Computed properties of TaZnBi (I4/mmm)

TaZnBi was built from TiZnBi (I4/mmm) by replacing Ti by Ta.

Method
r2SCAN: meta-GGA DFT (our DFT code), gave the structure
HSE06: hybrid DFT (our DFT code), relaxed for itself
PBEsol: plane-wave DFT (our DFT code), relaxed for itself
r2SCAN+D3(BJ)+SOC: meta-GGA DFT (our DFT code), relaxed for itself

Computing times, on virtual CPUs of a shared AMD EPYC server
Method | k-points | One run
r2SCAN (our DFT code) | 9×9×9 | 52 s on 1 CPU
PBEsol (our DFT code) | 9×9×9 | 31 s on 1 CPU
mBEEF (VASP) | 9×9×9 | not given
r2SCAN+D3(BJ)+SOC (our DFT code) | 9×9×9 | 65 s on 2 CPUs
HSE06 (our DFT code) | 7×7×7 | 40 s on 6 CPUs
HISS+SOC (our DFT code) | 7×7×7 | 2 min on 16 CPUs
One run is the wall time to compute the 6-atom cell from scratch, at fixed geometry with those k-points, plus any analysis of its bands, orbitals and charges, which differs between methods.

HSE06 tends to make a metal's bands too wide and its moments too large, so a GGA is often nearer to measurement. The density of states is a broadened average over interpolated bands, and can be 20% or more from the value at the Fermi level itself.

Structure
The crystal is tetragonal (I4/mmm). Its primitive cell in extended XYZ format, in Å:
6
Lattice="-2.9672 0 2.9672 -2.9672 0 -2.9672 0 -7.0972 2.9672" pbc="T T T"
Ta -1.484 0 1.484
Ta -1.484 0 -1.484
Zn -2.967 -5.273 0
Zn -2.967 -1.824 2.967
Bi -2.967 -2.261 0
Bi -2.967 -4.837 2.967

Properties
Formation energy (eV/atom): r2SCAN gives 0.082, HSE06 gives 0.034, PBEsol gives 0.078, r2SCAN+D3(BJ)+SOC gives 0.106
Volume per atom (Å³): r2SCAN gives 20.83, HSE06 gives 20.84, PBEsol gives 20.35, r2SCAN+D3(BJ)+SOC gives 20.34
Bulk modulus (GPa): HSE06 gives 84, PBEsol gives 89
Density of states at E_F (states/eV per atom): r2SCAN gives 0.31, HSE06 gives 0.30, PBEsol gives 0.33, r2SCAN+D3(BJ)+SOC gives 0.32
Shear modulus (GPa): HSE06 gives 39, PBEsol gives 36
Debye temperature from elasticity (K): HSE06 gives 218, PBEsol gives 208

It has no band gap in r2SCAN, and the states at the Fermi level are mainly Ta d. It has none in HSE06 or HISS+SOC either.

Stability
At 0 K, r2SCAN finds no imaginary vibration at the zone centre. In r2SCAN it is unstable against its elements.